Relaxed structures: Ga2Al3O8

Films of Ga2Al3O8 with (100) faces were cut to different thicknesses. Each has the bulk's composition, and bare surfaces. Indices refer to the conventional cell of the ordered crystal (C2/m). The in-plane lattice was held at the bulk's, and all atoms relaxed.

Ga2Al3O8 (C2/m), relaxed in r2SCAN+D3(BJ):
{"group": "C2/m", "cell": {"a": 9.702, "b": 5.696, "c": 4.883, "beta": 111.84}, "sites": [["Al", "2a", 0, 0, 0], ["Al", "4h", 0, 0.2592, 0.5], ["Ga", "4i", 0.1847, 0.5, 0.1449], ["O", "4i", 0.1103, 0, 0.7445], ["O", "4i", 0.113, 0.5, 0.7358], ["O", "8j", 0.1101, 0.2359, 0.2568]]}

The (100) surface of Ga2Al3O8 (C2/m), 4.5 Å film, relaxed in r2SCAN:
13
Lattice="4.8964 0 0 0 5.7101 0 0 0 16.3138" pbc="T T F"
Ga 1.769 0 6.738
O 0.019 0 7.09
O 2.635 1.505 7.081
O 2.635 4.205 7.081
O 0.167 2.855 7.291
Al 4.248 1.409 8.157
Al 1.799 2.855 8.157
Al 4.248 4.301 8.157
O 3.432 2.855 9.023
O 3.58 0 9.224
O 0.964 1.505 9.233
O 0.964 4.205 9.233
Ga 1.83 0 9.576

The (100) surface of Ga2Al3O8 (C2/m), 4.5 Å film, relaxed in PBEsol:
13
Lattice="4.9124 0 0 0 5.7273 0 0 0 16.3138" pbc="T T F"
Ga 1.772 0 6.753
O 0.012 0 7.084
O 2.647 1.514 7.073
O 2.647 4.214 7.073
O 0.171 2.864 7.287
Al 4.261 1.418 8.157
Al 1.805 2.864 8.157
Al 4.261 4.31 8.157
O 3.439 2.864 9.027
O 3.599 0 9.23
O 0.963 1.514 9.24
O 0.963 4.214 9.24
Ga 1.838 0 9.561

The (100) surface of Ga2Al3O8 (C2/m), 4.5 Å film, relaxed in r2SCAN+D3(BJ):
13
Lattice="4.8835 0 0 0 5.6958 0 0 0 16.3138" pbc="T T F"
Ga 1.764 0 6.734
O 0.016 0 7.088
O 2.629 1.503 7.08
O 2.629 4.193 7.08
O 0.167 2.848 7.288
Al 4.236 1.406 8.157
Al 1.795 2.848 8.157
Al 4.236 4.29 8.157
O 3.422 2.848 9.026
O 3.573 0 9.226
O 0.96 1.503 9.234
O 0.96 4.193 9.234
Ga 1.825 0 9.579

The (100) surface of Ga2Al3O8 (C2/m), 9.0 Å film, relaxed in r2SCAN:
26
Lattice="4.8964 0 0 0 5.7101 0 0 0 20.8278" pbc="T T F"
Ga 1.753 0 6.896
O 4.873 0 7.016
O 2.604 1.552 7.08
O 2.604 4.159 7.08
O 0.116 2.855 7.245
Al 4.2 1.411 8.062
Al 1.719 2.855 8.12
Al 4.2 4.299 8.062
O 3.413 0 9.056
O 0.889 1.468 9.141
O 3.364 2.855 9.132
O 0.889 4.243 9.141
Ga 1.731 0 9.883
Ga 3.666 2.855 10.945
O 2.034 0 11.696
O 4.509 1.387 11.687
O 4.509 4.323 11.687
O 1.985 2.855 11.772
Al 3.679 0 12.707
Al 1.198 1.444 12.766
Al 1.198 4.266 12.766
O 0.386 0 13.583
O 2.794 1.303 13.748
O 2.794 4.407 13.748
O 0.525 2.855 13.811
Ga 3.644 2.855 13.931

The (100) surface of Ga2Al3O8 (C2/m), 9.0 Å film, relaxed in PBEsol:
26
Lattice="4.9124 0 0 0 5.7273 0 0 0 20.8278" pbc="T T F"
Ga 1.754 0 6.931
O 4.88 0 7.01
O 2.608 1.563 7.071
O 2.608 4.164 7.071
O 0.11 2.864 7.239
Al 4.207 1.417 8.056
Al 1.716 2.864 8.12
Al 4.207 4.311 8.056
O 3.413 0 9.049
O 0.881 1.474 9.145
O 3.369 2.864 9.131
O 0.881 4.254 9.145
Ga 1.728 0 9.881
Ga 3.687 2.864 10.947
O 2.046 0 11.697
O 4.535 1.39 11.683
O 4.535 4.337 11.683
O 2.002 2.864 11.778
Al 3.7 0 12.708
Al 1.208 1.447 12.771
Al 1.208 4.28 12.771
O 0.393 0 13.589
O 2.808 1.301 13.756
O 0.536 2.864 13.818
O 2.808 4.427 13.756
Ga 3.662 2.864 13.897

The (100) surface of Ga2Al3O8 (C2/m), 9.0 Å film, relaxed in r2SCAN+D3(BJ):
26
Lattice="4.8835 0 0 0 5.6958 0 0 0 20.8278" pbc="T T F"
Ga 1.741 0 6.897
O 4.851 0 7.021
O 2.59 1.549 7.085
O 2.59 4.147 7.085
O 0.11 2.848 7.248
Al 4.181 1.408 8.068
Al 1.707 2.848 8.128
Al 4.181 4.288 8.068
O 3.399 0 9.064
O 0.878 1.467 9.149
O 3.349 2.848 9.133
O 0.878 4.229 9.149
Ga 1.719 0 9.887
Ga 3.665 2.848 10.941
O 2.035 0 11.694
O 4.506 1.381 11.679
O 4.506 4.315 11.679
O 1.985 2.848 11.764
Al 3.677 0 12.7
Al 1.202 1.44 12.76
Al 1.202 4.255 12.76
O 0.391 0 13.58
O 2.793 1.299 13.743
O 2.793 4.397 13.743
O 0.533 2.848 13.807
Ga 3.642 2.848 13.93

The (100) surface of Ga2Al3O8 (C2/m), 13.5 Å film, relaxed in r2SCAN:
39
Lattice="4.8964 0 0 0 5.7101 0 0 0 25.3419" pbc="T T F"
Ga 1.752 0 6.878
O 4.873 0 7.012
O 2.605 1.549 7.08
O 2.605 4.161 7.08
O 0.115 2.855 7.242
Al 4.201 1.412 8.063
Al 1.721 2.855 8.12
Al 4.201 4.298 8.063
O 3.421 0 9.063
O 0.888 1.471 9.136
O 3.367 2.855 9.141
O 0.888 4.239 9.136
Ga 1.73 0 9.849
Ga 3.636 2.855 10.972
O 1.952 0 11.686
O 4.454 1.351 11.674
O 1.901 2.855 11.657
O 4.454 4.359 11.674
Al 3.599 0 12.671
Al 1.15 1.486 12.671
Al 1.15 4.224 12.671
O 0.349 0 13.656
O 2.743 1.351 13.668
O 0.4 2.855 13.685
O 2.743 4.359 13.668
Ga 3.561 2.855 14.37
Ga 0.571 0 15.493
O 1.412 1.471 16.206
O 3.83 2.855 16.201
O 1.412 4.239 16.206
O 3.776 0 16.279
Al 0.58 2.855 17.222
Al 2.996 1.412 17.279
Al 2.996 4.298 17.279
O 2.186 2.855 18.1
O 2.324 0 18.33
O 4.592 1.549 18.262
O 4.592 4.161 18.262
Ga 0.549 0 18.464

The (100) surface of Ga2Al3O8 (C2/m), 13.5 Å film, relaxed in PBEsol:
39
Lattice="4.9124 0 0 0 5.7273 0 0 0 25.3419" pbc="T T F"
Ga 1.757 0 6.912
O 4.884 0 7.007
O 2.614 1.56 7.073
O 2.614 4.167 7.073
O 0.114 2.864 7.238
Al 4.213 1.418 8.061
Al 1.724 2.864 8.121
Al 4.213 4.309 8.061
O 3.429 0 9.06
O 0.887 1.478 9.14
O 3.378 2.864 9.143
O 0.887 4.25 9.14
Ga 1.733 0 9.846
Ga 3.648 2.864 10.981
O 1.958 0 11.687
O 4.471 1.352 11.67
O 1.904 2.864 11.653
O 4.471 4.375 11.67
Al 3.61 0 12.671
Al 1.154 1.49 12.671
Al 1.154 4.237 12.671
O 0.35 0 13.655
O 2.75 1.352 13.672
O 0.404 2.864 13.688
O 2.75 4.375 13.672
Ga 3.573 2.864 14.361
Ga 0.576 0 15.495
O 1.422 1.478 16.202
O 3.843 2.864 16.199
O 1.422 4.25 16.202
O 3.792 0 16.282
Al 0.585 2.864 17.221
Al 3.007 1.418 17.281
Al 3.007 4.309 17.281
O 2.195 2.864 18.104
O 2.337 0 18.334
O 4.607 1.56 18.269
O 4.607 4.167 18.269
Ga 0.552 0 18.43

The (100) surface of Ga2Al3O8 (C2/m), 13.5 Å film, relaxed in r2SCAN+D3(BJ):
39
Lattice="4.8835 0 0 0 5.6958 0 0 0 25.3419" pbc="T T F"
Ga 1.739 0 6.887
O 4.85 0 7.023
O 2.591 1.546 7.091
O 2.591 4.149 7.091
O 0.108 2.848 7.253
Al 4.182 1.408 8.077
Al 1.709 2.848 8.134
Al 4.182 4.287 8.077
O 3.407 0 9.078
O 3.351 2.848 9.149
O 0.877 1.47 9.15
O 0.877 4.226 9.15
Ga 1.718 0 9.859
Ga 3.627 2.848 10.976
O 1.947 0 11.69
O 4.443 1.346 11.673
O 1.894 2.848 11.656
O 4.443 4.35 11.673
Al 3.589 0 12.671
Al 1.147 1.482 12.671
Al 1.147 4.214 12.671
O 0.347 0 13.652
O 2.735 1.346 13.669
O 0.401 2.848 13.686
O 2.735 4.35 13.669
Ga 3.551 2.848 14.366
Ga 0.577 0 15.482
O 1.418 1.47 16.191
O 3.827 2.848 16.192
O 1.418 4.226 16.191
O 3.771 0 16.264
Al 0.586 2.848 17.208
Al 2.996 1.408 17.265
Al 2.996 4.287 17.265
O 2.187 2.848 18.089
O 2.328 0 18.319
O 4.587 1.546 18.25
O 4.587 4.149 18.25
Ga 0.556 0 18.455
